CaPbY4O8 (F-43m)

This crystal was derived from SrY2O4 (Fd-3m) by replacing 50% of the Sr by Ca in an ordered pattern, then replacing Sr by Pb.

How was it computed?
The geometry is from HSE06 (VASP, 520 eV cutoff) under symmetry constraints. Values from r2SCAN (VASP) and the machine-learned potential MACE-MPA-0 follow a separate relaxation.

Computing times, on virtual CPUs of a shared Intel Xeon server
Method | k-points | One run
HSE06 (VASP) | 2×2×2 | not given
r2SCAN (VASP) | 5×5×5 | not given
MS1 (VASP) | 5×5×5 | not given
MS2 (GPAW) | 5×5×5 | 10 min on 6 CPUs
DD-r2SCANH (VASP) | 3×3×3 | not given
HSE06+BSE (VASP) | 4×4×4 | not given
MACE-MPA-0 | n/a | under 1 s on 1 CPU
One run is the wall time to compute the 14-atom cell from scratch, at fixed geometry with those k-points, plus any analysis of its bands, orbitals and charges, which differs between methods. One run of DD-r2SCANH (VASP) leaves out the run for its permittivity. Semilocal runs correct the energies, forces and stresses of HSE06 (VASP) for a coarse k-mesh, and a single run's time leaves them out. The time of a method with +BSE in its name includes its semilocal bands and screening, but not the run whose gap it borrows.

Spin-orbit coupling is left out of the properties listed below, though the crystal holds Pb. The HSE06 k-mesh is coarse, which can put its gap about 0.1 eV off.

Where are the atoms?
{"space_group": "F-43m (No. 216)", "abc_angstrom": [9.691, 9.691, 9.691], "angles": [90, 90, 90], "sites": [["O", "16e", 0.1113, 0.1113, 0.1113], ["O", "16e", 0.1428, 0.1428, 0.6428], ["Ca", "4c", 0.25, 0.25, 0.25], ["Pb", "4b", 0, 0, 0.5], ["Y", "16e", 0.1246, 0.1246, 0.8754]]}

What is known of its stability?
At 0 K, PBEsol in the program GPAW finds no imaginary vibration at the zone centre.

What does the calculation predict?
Band gap (eV): HSE06 gives 4.21, r2SCAN gives 3.53
Formation energy (eV/atom): HSE06 gives −3.235, r2SCAN gives −3.382, MACE-MPA-0 gives −3.206
Volume per atom (Å³): HSE06 gives 16.25, r2SCAN gives 16.36, MACE-MPA-0 gives 16.62
Bulk modulus (GPa): HSE06 gives 119, r2SCAN gives 119, MACE-MPA-0 gives 105
Harmonic-mean electron mass (m_e): r2SCAN gives 0.690
Harmonic-mean hole mass (m_e): r2SCAN gives 2.02

In HSE06 the gap is direct; the valence edge is mainly O p; the conduction edge is mainly Pb p and Y d. Excitons were added by the Bethe-Salpeter equation (HSE06+BSE, in VASP), on PBEsol bands moved rigidly to the gap of HSE06. The equation's k-mesh and limited bands can put its refractive index 5% off, or 10% near the absorption edge. HSE06's gap is often 1 to 3 eV too narrow in a wide-gap crystal, and about 1 eV in a thin film, which puts the excitons too low by as much, and an index up to 15% too high. In HSE06+BSE, the mean refractive index at 589 nm is 2.18.